Relaxed structures: ZnSe

In ZnSe, one Zn atom in 16 was replaced by Li, Al or Au. All runs used one cell of 32 atoms, in which the atoms and the lattice relaxed.

Li substituting for Zn in ZnSe (F-43m), 1 in 16, relaxed in PBE (VASP):
{"group": "I-43m", "cell": {"a": 11.469}, "sites": [["Li", "2a", 0, 0, 0], ["Se", "8c", 0.1258, 0.1258, 0.8742], ["Se", "24g", 0.1243, 0.1243, 0.3741], ["Zn", "6b", 0, 0, 0.5], ["Zn", "24g", 0.0032, 0.2493, 0.7507]]}

Al substituting for Zn in ZnSe (F-43m), 1 in 16, relaxed in PBE (VASP):
{"group": "I-43m", "cell": {"a": 11.546}, "sites": [["Al", "2a", 0, 0, 0], ["Se", "8c", 0.1228, 0.1228, 0.8772], ["Se", "24g", 0.1242, 0.3744, 0.6256], ["Zn", "6b", 0, 0, 0.5], ["Zn", "24g", 0.0033, 0.251, 0.251]]}

Au substituting for Zn in ZnSe (F-43m), 1 in 16, relaxed in PBE (VASP):
{"group": "I-43m", "cell": {"a": 11.505}, "sites": [["Au", "2a", 0, 0, 0], ["Se", "8c", 0.1296, 0.1296, 0.8704], ["Se", "24g", 0.124, 0.124, 0.3741], ["Zn", "6b", 0, 0, 0.5], ["Zn", "24g", 0.0011, 0.2509, 0.7491]]}
